ScGeSbTe4 (Cmme)

ScGeSbTe4 was modelled from ScGeSbTe4 (I-4m2; itself made from GeSb2Te4 by substitution) by rearranging the Sc and Ge atoms into a pattern of space group Cmme.

Structure relaxed by PBE in the program VASP. Relaxed separately: the machine-learned potential SevenNet-0 and MS2 (VASP).

Computing times, on virtual CPUs of a shared server
Method | k-points | One run
PBE (VASP) | 4×4×3 | 3.5 min on 2 CPUs
MS2 (VASP) | 4×4×3 | 2.5 min on 6 CPUs
SevenNet-0 | n/a | under 1 s on 1 CPU
One run is the wall time to compute the 14-atom cell from scratch, at fixed geometry with those k-points, plus any analysis of its bands, orbitals and charges, which differs between methods.

A machine-learned potential finds that this structure, once disturbed, distorts and gains at least 14 meV per atom.

The crystal is orthorhombic (Cmme). Its primitive cell in extended XYZ format, in Å:
14
Lattice="2.999 2.999 -5.9271 2.999 2.999 5.9271 6.0876 -6.0876 0" pbc="T T T"
Sc 2.999 2.999 0
Sc 0 0 0
Ge 3.044 -3.044 0
Ge 6.043 -0.045 0
Sb 3.048 -0.049 2.964
Sb 6.038 -3.04 -2.964
Te 6.103 -3.104 0.092
Te 5.983 3.014 0.092
Te 2.999 2.999 -2.964
Te 6.043 -0.045 2.964
Te 9.102 -0.105 -0.092
Te 2.984 0.015 -0.092
Te 2.999 2.999 2.964
Te 6.043 -0.045 -2.964

Sc has 6 Te at 2.96 to 2.99 Å; Ge has 6 Te at 2.96 to 3.06 Å; Sb has 6 Te at 2.99 to 3.06 Å.

Property | PBE | SevenNet-0 | MS2
Formation energy (eV/atom) | −0.378 | −0.419 | n/a
Volume per atom (Å³) | 30.92 | 30.91 | 29.70
Bulk modulus (GPa) | n/a | 39 | n/a

It has no band gap in PBE.

At 0 K, SevenNet-0 finds it unstable, with imaginary vibration at the zone centre (down to 77i cm⁻¹). In PBE another ordering, of space group F222, lies 15 meV/atom lower.